Computed properties of Sn3Ge5S2Se4Te2 (I4mm)

This crystal was built from Pb4SSe2Te (P4mm; itself made from Pb4SSe3 by substitution) by replacing Pb by Sn, then replacing 62.5% of the Sn by Ge in an ordered pattern.

Structure relaxed by PBEsol in the program VASP. Relaxed separately: the machine-learned potential PET-OMat-S.

Computing times, on virtual CPUs of a shared Intel Xeon server
Method | k-points | One run
PBEsol (VASP) | 4×4×4 | not given
r2SCAN (GPAW) | 4×4×4 | 19 min on 8 CPUs
rMS-RPBEl (VASP) | 4×4×4 | not given
r2SCANh (VASP) | 2×2×2 | not given
HSE06 (VASP) | 2×2×2 | not given
PET-OMat-S | n/a | under 1 s on 1 CPU
One run is the wall time to compute the 16-atom cell from scratch, at fixed geometry with those k-points, plus any analysis of its bands, orbitals and charges, which differs between methods.

A machine-learned potential finds that this structure, once disturbed, distorts and gains at least 10 meV per atom. The formation energy's elemental references include the S8 molecule.

Property | Method and value
Formation energy (eV/atom) | PBEsol gives −0.256, PET-OMat-S gives −0.250
Volume per atom (Å³) | PBEsol gives 24.43, PET-OMat-S gives 26.45

At 0 K, PET-OMat-S finds it unstable, with imaginary vibration at the zone centre (down to 95i cm⁻¹).

The crystal is tetragonal (I4mm). Its primitive cell in POSCAR format:
Sn3Ge5S2Se4Te2
1.0
-4.0736 4.0736 0
-4.0736 -4.0736 0
4.0736 0 11.7791
S Se Te Ge Sn
2 4 2 5 3
Direct
0.2568 0.2568 0.5137
0.7568 0.7568 0.5137
0.123 0.623 0.2461
0.6277 0.1277 0.2554
0.0093 0.0093 0.0186
0.5093 0.5093 0.0186
0.3756 0.8756 0.7512
0.8827 0.3827 0.7653
0.1178 0.1178 0.2355
0.6178 0.6178 0.2355
0.006 0.506 0.0121
0.3602 0.3602 0.7205
0.8602 0.8602 0.7205
0.504 0.004 0.008
0.2448 0.7448 0.4897
0.7478 0.2478 0.4957